Relaxed structures: Mn2FeTe3

Biaxial strain was applied to Mn2FeTe3 in the (0001) plane. Positive strain is tensile. The atoms and the rest of the lattice relaxed, so that the only stress is the imposed one.

Mn2FeTe3 (R32), -0.75% biaxial strain in the (0001) plane, spin-polarized, relaxed in PBE (VASP):
{"group": "R32", "cell": {"a": 7.206, "c": 16.772}, "sites": [["Fe", "6c", 0, 0, 0.0917], ["Mn", "6c", 0, 0, 0.2483], ["Mn", "6c", 0, 0, 0.4163], ["Te", "9d", 0, 0.6829, 0], ["Te", "9e", 0, 0.3371, 0.5]]}

Mn2FeTe3 (R32), -1.5% biaxial strain in the (0001) plane, spin-polarized, relaxed in PBE (VASP):
{"group": "R32", "cell": {"a": 7.151, "c": 16.93}, "sites": [["Fe", "6c", 0, 0, 0.0937], ["Mn", "6c", 0, 0, 0.2492], ["Mn", "6c", 0, 0, 0.416], ["Te", "9d", 0, 0.6854, 0], ["Te", "9e", 0, 0.3365, 0.5]]}

Mn2FeTe3 (R32), -2.25% biaxial strain in the (0001) plane, spin-polarized, relaxed in PBE (VASP):
{"group": "R32", "cell": {"a": 7.097, "c": 17.108}, "sites": [["Fe", "6c", 0, 0, 0.0953], ["Mn", "6c", 0, 0, 0.2498], ["Mn", "6c", 0, 0, 0.4154], ["Te", "9d", 0, 0.6879, 0], ["Te", "9e", 0, 0.3353, 0.5]]}

Mn2FeTe3 (R32), -2.25% biaxial strain in the (0001) plane, other dimensions held, spin-polarized, relaxed in PBE (VASP):
{"group": "R32", "cell": {"a": 7.097, "c": 16.624}, "sites": [["Fe", "6c", 0, 0, 0.0918], ["Mn", "6c", 0, 0, 0.2498], ["Mn", "6c", 0, 0, 0.4165], ["Te", "9d", 0, 0.6845, 0], ["Te", "9e", 0, 0.337, 0.5]]}
